Computed properties of La2Pd6In (P-3m1)

The starting structure is a calculated one from the Alexandria database (agm003507035).

PBEsol: plane-wave DFT (our DFT code), gave the structure
HSE06: hybrid DFT (our DFT code), relaxed for itself
SevenNet-0: machine-learned potential, relaxed for itself
r2SCAN: meta-GGA DFT (our DFT code), relaxed for itself

Computing times, on virtual CPUs of a shared AMD EPYC server
Method | k-points | One run
PBEsol (our DFT code) | 6×6×5 | 40 s on 1 CPU
r2SCAN (our DFT code) | 6×6×5 | 29 s on 1 CPU
r2SCAN+SOC (VASP) | 6×6×5 | not given
HSE06 (our DFT code) | 6×6×5 | 60 s on 6 CPUs
SevenNet-0 | n/a | under 1 s on 1 CPU
PBEsol+DMFT (w2dynamics) | 8×8×6 | not given
One run is the wall time to compute the 9-atom cell from scratch, at fixed geometry with those k-points, plus any analysis of its bands, orbitals and charges, which differs between methods. DMFT's k-points and times are for primitive cells, which can have fewer atoms, and one run covers its bands and all the iterations of its loop.

HSE06 tends to make a metal's bands too wide and its moments too large, so a GGA is often nearer to measurement. The density of states is a broadened average over interpolated bands, and can be 20% or more from the value at the Fermi level itself.

The crystal is trigonal (P-3m1). Its primitive cell in extended XYZ format, in Å:
9
Lattice="5.7255 0 0 -2.8628 4.9585 0 0 0 6.1765" pbc="T T T"
Pd -1.374 4.099 4.174
Pd 4.237 0.859 2.003
Pd 0 1.719 4.174
Pd 2.863 3.24 2.003
Pd 1.374 4.099 4.174
Pd 1.488 0.859 2.003
In 0 0 0
La 0 3.306 1.28
La 2.863 1.653 4.897

Property | PBEsol | HSE06 | SevenNet-0 | r2SCAN
Formation energy (eV/atom) | −0.721 | −0.928 | −0.726 | −0.793
Volume per atom (Å³) | 19.48 | 20.16 | 20.63 | 20.08
Bulk modulus (GPa) | 110 | 98 | 92 | 104
Density of states at E_F (states/eV per atom) | 0.33 | 0.28 | n/a | 0.34
Shear modulus (GPa) | 33 | 32 | 18 | 31
Debye temperature from elasticity (K) | 230 | 227 | 173 | 224
Highest phonon at Γ (cm⁻¹) | 235 | 228 | 184 | 226

It has no band gap in PBEsol. It has none in HSE06 either. With 8×8×7 k-points in place of 6×6×5, PBEsol gives a density of states at E_F of 0.30 states/eV per atom. Dynamical mean-field theory (PBEsol+DMFT in w2dynamics; U = 5.1 eV and J = 0.7 eV on Pd d; no 4f states) describes the paramagnet at 600 K. Such results depend on U and J. The paramagnet is a Fermi liquid. It has a mass enhancement of 1.0 and no large unscreened d moment.

At 0 K, PBEsol finds no imaginary vibration at the zone centre.